Ta2GaC (R-3m)

Ta2GaC was derived from V2GaC (R-3m) by replacing V by Ta.

Method
Our DFT code relaxed the cell in r2SCAN, with our DFT code's soft PAW datasets, plane waves to 500 eV, Gaussian smearing of 0.1 eV. That geometry also served for PBEsol+SOC (our DFT code). A copy was also relaxed with the hybrid HSE06 (our DFT code).

Computing times, on virtual CPUs of a shared AMD EPYC server
Method | k-points | One run
r2SCAN (our DFT code) | 16×16×16 | 69 s on 1 CPU
r2SCAN (VASP) | 16×16×16 | not given
PBEsol+SOC (our DFT code) | 16×16×16 | 57 s on 2 CPUs
r2SCAN+SOC (our DFT code) | 16×16×16 | 70 s on 2 CPUs
HSE12s (our DFT code) | 13×13×13 | 35 s on 12 CPUs
HSE06 (our DFT code) | 13×13×13 | 27 s on 12 CPUs
RPA@r2SCAN (VASP) | n/a | not given
One run is the wall time to compute the 4-atom cell from scratch, at fixed geometry with those k-points, plus any analysis of its bands, orbitals and charges, which differs between methods. The RPA's time for a cell covers about twenty starts of its program, on the primitive cell and several k-meshes, which count as one run.

The formation energy's elemental references include diamond-cubic C. The Fermi velocity is from interpolated bands, which at times puts it 10 to 20% too low. HSE06 tends to make a metal's bands too wide and its moments too large, so a GGA is often nearer to measurement. The density of states is a broadened average over interpolated bands, and can be 20% or more from the value at the Fermi level itself.

Properties
Property | r2SCAN | HSE06 | PBEsol+SOC
Formation energy (eV/atom) | −0.495 | −0.539 | n/a
Volume per atom (Å³) | 14.36 | 14.37 | n/a
Density of states at E_F (states/eV per atom) | 0.44 | 0.39 | 0.47
Highest phonon at Γ (cm⁻¹) | n/a | 708 | n/a
Mean Fermi velocity (10⁵ m/s) | 5.4 | 6.0 | 4.8

It has no band gap in r2SCAN, and the states at the Fermi level are mainly Ta d. It has none in HSE12s or HSE06 either.

Experiment
A sample of this composition has been made, with a cell that fits P63/mmc (quoted by Materials Cloud (undated)).

Stability
At 0 K, HSE06 finds no imaginary vibration at the zone centre. The RPA's numerical error is about 5 meV per atom in a crystal with a clear gap and 15 in one without, or at times three times that, so it doesn't resolve smaller differences. In RPA@r2SCAN (VASP), at the r2SCAN geometry, this crystal's formation energy from the elements is −0.502 eV/atom.

Structure
data_Ta2GaC
_symmetry_space_group_name_H-M 'R-3m'
_symmetry_Int_Tables_number 166
_cell_length_a 3.121
_cell_length_b 3.121
_cell_length_c 20.426
_cell_angle_alpha 90
_cell_angle_beta 90
_cell_angle_gamma 120
loop_
_atom_site_label
_atom_site_fract_x
_atom_site_fract_y
_atom_site_fract_z
C1 0 0 0.5
Ta1 0 0 0.2256
Ga1 0 0 0